KRbAu2O4 (Amm2)

KRbAu2O4 was built from CsRbAu2O4 (Amm2; itself made from RbAuO2 by substitution) by replacing Cs by K.

Method
The geometry is from PBEsol (VASP, 520 eV cutoff) under symmetry constraints. Single-point runs followed with the hybrid HSE06@PBE (GPAW). Values from the machine-learned potential MACE-MPA-0+D3(BJ) follow a separate relaxation.

Computing times, on virtual CPUs of a shared server
Method | k-points | One run
PBEsol (VASP) | 4×6×6 | not given
HSE06@PBE (GPAW) | 3×3×3 | 2.7 min on 4 CPUs
MACE-MPA-0+D3(BJ) | n/a | under 1 s on 1 CPU
One run is the wall time to compute the 8-atom cell from scratch, at fixed geometry with those k-points, plus any analysis of its bands, orbitals and charges, which differs between methods.

The HSE06@PBE k-mesh misses a band edge, which was reached by a step of 0.19 eV along the PBEsol bands.

Structure
The crystal is orthorhombic (Amm2). Its primitive cell in fractional coordinates:
a, b, c = 6.019, 6.409, 6.409 Å; α, β, γ = 41.52°, 90°, 90°
O 0.2541 0.1106 0.1106
O 0.2441 0.8897 0.8897
O 0.7459 0.1106 0.1106
O 0.7559 0.8897 0.8897
Rb 0.5 0.7009 0.7009
K 0 0.2983 0.2983
Au 0 0.0027 0.0027
Au 0.5 0.9975 0.9975

Properties
Property | Method and value
Band gap (eV) | PBEsol gives 1.44, HSE06@PBE gives 3.29
Formation energy (eV/atom) | PBEsol gives −0.864, MACE-MPA-0+D3(BJ) gives −0.916
Volume per atom (Å³) | PBEsol gives 20.49, MACE-MPA-0+D3(BJ) gives 20.34
Bulk modulus (GPa) | MACE-MPA-0+D3(BJ) gives 33
Harmonic-mean electron mass (m_e) | PBEsol gives 1.523

In PBEsol the gap is indirect; the valence edge is mainly O p and Au d; the conduction edge is mainly Au d and O p. Local-orbital LDA in the program SIESTA disagrees on the volume per atom, giving 18.32 Å³.

Stability
At 0 K, MACE-MPA-0+D3(BJ) finds no imaginary vibration in a supercell of 64 atoms.